InBiS3 (Cmc21)

This crystal was modelled from InAsS3 (Cmc21) by replacing As by Bi.

How was it computed?
r2SCAN+D3(BJ): meta-GGA DFT (our DFT code), gave the structure
HSE06+D3(BJ): hybrid DFT (our DFT code), relaxed for itself

Computing times, on virtual CPUs of a shared AMD EPYC server
Method | k-points | One run
r2SCAN+D3(BJ) (our DFT code) | 7×4×7 | 2.3 min on 1 CPU
r2SCAN+D3(BJ) (VASP) | 7×4×7 | not given
r2SCAN+rVV10 (VASP) | 7×4×7 | not given
TASK (VASP) | 7×4×7 | not given
DD-r2SCANH+SOC (our DFT code) | 4×2×4 | 5.4 min on 6 CPUs
HSE06+D3(BJ) (our DFT code) | 4×3×4 | 82 s on 2 CPUs
One run is the wall time to compute the 10-atom cell from scratch, at fixed geometry with those k-points, plus any analysis of its bands, orbitals and charges, which differs between methods. One run of DD-r2SCANH+SOC (our DFT code) leaves out the run for its permittivity. Semilocal runs correct the energies, forces and stresses of HSE06+D3(BJ) (our DFT code) for a coarse k-mesh, and a single run's time leaves them out.

A machine-learned potential finds that this structure, once disturbed, distorts and gains at least 5 meV per atom. Spin-orbit coupling is left out of the properties listed below, though the crystal holds Bi. The formation energy's elemental references include the S8 molecule. HSE06+D3(BJ) (our DFT code): In tests on layered crystals, this functional made a layer's own lattice about 1% too small, and put the layers about 3% too close. The HSE06+D3(BJ) k-mesh is coarse, which can put its gap about 0.05 eV off.

Where are the atoms?
The crystal is orthorhombic (Cmc21). Its primitive cell in fractional coordinates:
a, b, c = 3.807, 6.855, 9.803 Å; α, β, γ = 90°, 78.8°, 90°
S 0.0769 0.8354 0.8462
S 0.9231 0.3354 0.1538
S 0.2653 0.1312 0.4694
S 0.7347 0.6312 0.5306
S 0.4165 0.8355 0.167
S 0.5835 0.3355 0.833
Bi 0.3453 0.4973 0.3095
Bi 0.6547 0.9973 0.6905
In 0.145 0.5137 0.71
In 0.855 0.0137 0.29

What does the calculation predict?
Band gap (eV): r2SCAN+D3(BJ) gives 1.76, HSE06+D3(BJ) gives 2.00
Formation energy (eV/atom): r2SCAN+D3(BJ) gives −0.629, HSE06+D3(BJ) gives −0.607
Volume per atom (Å³): r2SCAN+D3(BJ) gives 25.10, HSE06+D3(BJ) gives 23.86
Harmonic-mean electron mass (m_e): r2SCAN+D3(BJ) gives 0.385, HSE06+D3(BJ) gives 0.339

In r2SCAN+D3(BJ) the gap is indirect; the valence edge is mainly S p; the conduction edge is mainly In s and S p. TASK in the program VASP disagrees on the harmonic-mean electron mass, giving 0.487 m_e. rVV10 in our DFT code disagrees on the band gap, giving 1.25 eV.

What is known of its stability?
At 0 K, r2SCAN+D3(BJ) finds no imaginary vibration at the zone centre, though rVV10 in our DFT code finds it unstable against strain.